Crystal record: Fe2RhCo (Cmmm)

The starting structure is that of CoFe (Pm-3m), with 1/2 of the Co replaced by Rh in one ordered arrangement.

Method
We optimised the atoms and lattice with plane-wave PBEsol in VASP, keeping the symmetry. We then ran r2SCAN+rVV10 (VASP) on the result. For comparison we relaxed it with the machine-learned potential MACE-MPA-0.

Computing times, on virtual CPUs of a shared server
Method | k-points | One run
PBEsol (VASP) | 7×7×13 | 2.8 min on 8 CPUs
r2SCAN+rVV10 (VASP) | 7×7×13 | 7.9 min on 16 CPUs
MACE-MPA-0 | n/a | under 1 s on 1 CPU
One run is the wall time to compute the 8-atom cell from scratch, at fixed geometry with those k-points, plus any analysis of its bands, orbitals and charges, which differs between methods.

The density of states is a broadened average over interpolated bands, and can be 20% or more from the value at the Fermi level itself. The spins were started parallel, and another order may lie lower. The k-mesh alone can make changes of about 3% in the density of states, so its trend here is hardly resolved.

Structure
data_Fe2RhCo
_symmetry_space_group_name_H-M 'Cmmm'
_symmetry_Int_Tables_number 65
_cell_length_a 5.729
_cell_length_b 11.659
_cell_length_c 2.866
_cell_angle_alpha 90
_cell_angle_beta 90
_cell_angle_gamma 90
loop_
_atom_site_label
_atom_site_fract_x
_atom_site_fract_y
_atom_site_fract_z
Fe1 0.25 0.25 0
Fe2 0.2188 0 0
Co1 0 0.1331 0.5
Rh1 0 0.3797 0.5

Properties
Property | PBEsol | MACE-MPA-0 | r2SCAN+rVV10
Formation energy (eV/atom) | 0.014 | −0.042 | n/a
Spin moment per atom (μB) | 2.09 | n/a | 2.24
Volume per atom (Å³) | 11.96 | 12.70 | n/a
Bulk modulus (GPa) | n/a | 205 | n/a
Density of states at E_F (states/eV per atom) | 0.95 | n/a | 0.65

It has no band gap in PBEsol.

Stability
At 0 K, MACE-MPA-0 finds no imaginary vibration in a supercell of 16 atoms.